Computed properties of FeGeSiO6 (P2)

FeGeSiO6 was derived from GaGeSiO6 (P2; itself made from AlSi2O6 by substitution) by replacing Ga by Fe.

We optimised the atoms and lattice with plane-wave LDA in VASP, keeping the symmetry. We then ran LAK (VASP) and PBEsol (GPAW) on the result. For comparison we relaxed it with the machine-learned potential MACE-MPA-0.

Computing times, on virtual CPUs of a shared server
Method | k-points | One run
LDA (VASP) | 7×6×7 | not given
PBEsol (GPAW) | 7×6×7 | 4.8 min on 8 CPUs
LAK (VASP) | 7×6×7 | not given
MACE-MPA-0 | n/a | under 1 s on 1 CPU
One run is the wall time to compute the 9-atom cell from scratch, at fixed geometry with those k-points, plus any analysis of its bands, orbitals and charges, which differs between methods.

Bulk FeGeSiO6 was computed with parallel spins. At its relaxed geometry under LDA, one antiparallel start ends within 15 meV per magnetic atom, so the true order is left open.

The crystal is monoclinic (P2). Its primitive cell in extended XYZ format, in Å:
9
Lattice="-2.3873 4.437 0 0 0 5.9793 5.3216 0.1333 0" pbc="T T T"
O 1.383 3.614 0.035
O 0.158 2.107 1.882
O -0.766 3.504 4.068
O 1.551 0.956 0.035
O 2.776 2.463 1.882
O 3.7 1.066 4.068
Si 1.467 2.285 0.953
Fe -1.194 2.218 2.973
Ge 2.661 0.067 5.032

Fe has 4 O at 1.74 Å; Si has 4 O at 1.62 Å; Ge has 4 O at 1.73 Å.

Band gap (eV): LDA gives 0.40, LAK gives 0.81, PBEsol gives 0.49
Formation energy (eV/atom): LDA gives −1.947
Spin moment per atom (μB): LDA gives 0.44, LAK gives 0.44, PBEsol gives 0.44
Volume per atom (Å³): LDA gives 15.90, MACE-MPA-0 gives 17.19
Harmonic-mean electron mass (m_e): LDA gives 1.701

In LDA the valence edge is mainly Fe d and O p; the conduction edge is mainly Fe d and O p.

At 0 K, MACE-MPA-0 finds it unstable, with imaginary vibration at the zone centre (down to 73i cm⁻¹).